Relaxed structures: CaPt3Cu2

One point defect at a time was put into CaPt3Cu2: Cu vacancy; Ca-on-Cu antisite; Ca interstitial. The perfect cell has 36 atoms. Its lattice was held, and the atoms relaxed.

CaPt3Cu2 (P6/mmm), relaxed in PBEsol:
{"group": "P6/mmm", "cell": {"a": 5.317, "c": 4.078}, "sites": [["Ca", "1a", 0, 0, 0], ["Cu", "2c", "1/3", "2/3", 0], ["Pt", "3g", 0, 0.5, 0.5]]}

CaPt3Cu2 (P6/mmm), relaxed in r2SCAN+D3(BJ):
{"group": "P6/mmm", "cell": {"a": 5.323, "c": 4.066}, "sites": [["Ca", "1a", 0, 0, 0], ["Cu", "2c", "1/3", "2/3", 0], ["Pt", "3g", 0, 0.5, 0.5]]}

A neutral Cu vacancy in CaPt3Cu2 (P6/mmm), 36-atom cell, relaxed in r2SCAN:
{"group": "R32", "cell": {"a": 9.272, "c": 24.521}, "sites": [["Ca", "9d", 0, 0.6677, 0], ["Ca", "9e", 0, 0.6824, 0.5], ["Cu", "3a", 0, 0, 0], ["Cu", "6c", 0, 0, 0.1664], ["Cu", "6c", 0, 0, 0.3338], ["Cu", "9d", 0, 0.3358, 0], ["Cu", "9e", 0, 0.3385, 0.5], ["Pt", "18f", 0.0004, 0.1673, 0.0831], ["Pt", "18f", 0.0005, 0.1668, 0.2499], ["Pt", "18f", 0.0005, 0.165, 0.4178]]}

A neutral Cu vacancy in CaPt3Cu2 (P6/mmm), 36-atom cell, relaxed in PBEsol:
{"group": "R32", "cell": {"a": 9.209, "c": 24.469}, "sites": [["Ca", "9d", 0, 0.6678, 0], ["Ca", "9e", 0, 0.6812, 0.5], ["Cu", "3a", 0, 0, 0], ["Cu", "6c", 0, 0, 0.1664], ["Cu", "6c", 0, 0, 0.3339], ["Cu", "9d", 0, 0.3362, 0], ["Cu", "9e", 0, 0.3388, 0.5], ["Pt", "18f", 0.0004, 0.1673, 0.083], ["Pt", "18f", 0.0004, 0.1667, 0.25], ["Pt", "18f", 0.0006, 0.1651, 0.418]]}

A neutral Cu vacancy in CaPt3Cu2 (P6/mmm), 36-atom cell, relaxed in r2SCAN+D3(BJ):
{"group": "R32", "cell": {"a": 9.22, "c": 24.395}, "sites": [["Ca", "9d", 0, 0.6679, 0], ["Ca", "9e", 0, 0.682, 0.5], ["Cu", "3a", 0, 0, 0], ["Cu", "6c", 0, 0, 0.1664], ["Cu", "6c", 0, 0, 0.334], ["Cu", "9d", 0, 0.3364, 0], ["Cu", "9e", 0, 0.3392, 0.5], ["Pt", "18f", 0.0004, 0.1673, 0.083], ["Pt", "18f", 0.0005, 0.1667, 0.25], ["Pt", "18f", 0.0006, 0.165, 0.4183]]}

A neutral Ca-on-Cu antisite in CaPt3Cu2 (P6/mmm), 36-atom cell, relaxed in r2SCAN:
{"group": "R32", "cell": {"a": 9.272, "c": 24.521}, "sites": [["Ca", "3b", 0, 0, 0.5], ["Ca", "9d", 0, 0.6597, 0], ["Ca", "9e", 0, 0.6396, 0.5], ["Cu", "3a", 0, 0, 0], ["Cu", "6c", 0, 0, 0.1683], ["Cu", "6c", 0, 0, 0.3297], ["Cu", "9d", 0, 0.3119, 0], ["Cu", "9e", 0, 0.3178, 0.5], ["Pt", "18f", 0.0003, 0.1688, 0.5899], ["Pt", "18f", 0.0005, 0.1691, 0.7506], ["Pt", "18f", 0.0038, 0.1675, 0.0859]]}

A neutral Ca-on-Cu antisite in CaPt3Cu2 (P6/mmm), 36-atom cell, relaxed in PBEsol:
{"group": "R32", "cell": {"a": 9.209, "c": 24.469}, "sites": [["Ca", "3b", 0, 0, 0.5], ["Ca", "9d", 0, 0.6601, 0], ["Ca", "9e", 0, 0.6403, 0.5], ["Cu", "3a", 0, 0, 0], ["Cu", "6c", 0, 0, 0.1682], ["Cu", "6c", 0, 0, 0.3297], ["Cu", "9d", 0, 0.3125, 0], ["Cu", "9e", 0, 0.3182, 0.5], ["Pt", "18f", 0.0002, 0.1686, 0.5898], ["Pt", "18f", 0.0005, 0.169, 0.7506], ["Pt", "18f", 0.0039, 0.1676, 0.0859]]}

A neutral Ca-on-Cu antisite in CaPt3Cu2 (P6/mmm), 36-atom cell, relaxed in r2SCAN+D3(BJ):
{"group": "R32", "cell": {"a": 9.22, "c": 24.395}, "sites": [["Ca", "3b", 0, 0, 0.5], ["Ca", "9d", 0, 0.6602, 0], ["Ca", "9e", 0, 0.6409, 0.5], ["Cu", "3a", 0, 0, 0], ["Cu", "6c", 0, 0, 0.1683], ["Cu", "6c", 0, 0, 0.3297], ["Cu", "9d", 0, 0.312, 0], ["Cu", "9e", 0, 0.3178, 0.5], ["Pt", "18f", 0.0001, 0.1686, 0.4102], ["Pt", "18f", 0.0008, 0.1693, 0.7506], ["Pt", "18f", 0.0041, 0.1677, 0.086]]}

A neutral Ca interstitial in CaPt3Cu2 (P6/mmm), 36-atom cell, relaxed in r2SCAN:
{"group": "R-3m", "cell": {"a": 9.272, "c": 24.521}, "sites": [["Ca", "3a", 0, 0, 0], ["Ca", "6c", 0, 0, 0.1229], ["Ca", "6c", 0, 0, 0.2611], ["Ca", "6c", 0, 0, 0.4186], ["Cu", "36i", 0.0037, 0.3261, 0.0833], ["Pt", "9d", 0, 0.5, 0.5], ["Pt", "9e", 0, 0.5, 0], ["Pt", "18h", 0.0052, 0.5026, 0.1638], ["Pt", "18h", 0.0142, 0.5071, 0.3339]]}

A neutral Ca interstitial in CaPt3Cu2 (P6/mmm), 36-atom cell, relaxed in PBEsol:
{"group": "R-3m", "cell": {"a": 9.209, "c": 24.469}, "sites": [["Ca", "3a", 0, 0, 0], ["Ca", "6c", 0, 0, 0.122], ["Ca", "6c", 0, 0, 0.26], ["Ca", "6c", 0, 0, 0.4183], ["Cu", "36i", 0.0045, 0.326, 0.0833], ["Pt", "9d", 0, 0.5, 0.5], ["Pt", "9e", 0, 0.5, 0], ["Pt", "18h", 0.005, 0.5025, 0.1636], ["Pt", "18h", 0.0142, 0.5071, 0.3341]]}

A neutral Ca interstitial in CaPt3Cu2 (P6/mmm), 36-atom cell, relaxed in r2SCAN+D3(BJ):
{"group": "R-3m", "cell": {"a": 9.22, "c": 24.395}, "sites": [["Ca", "3a", 0, 0, 0], ["Ca", "6c", 0, 0, 0.1221], ["Ca", "6c", 0, 0, 0.2602], ["Ca", "6c", 0, 0, 0.4183], ["Cu", "36i", 0.0045, 0.326, 0.0833], ["Pt", "9d", 0, 0.5, 0.5], ["Pt", "9e", 0, 0.5, 0], ["Pt", "18h", 0.005, 0.5025, 0.1635], ["Pt", "18h", 0.0143, 0.5071, 0.3341]]}
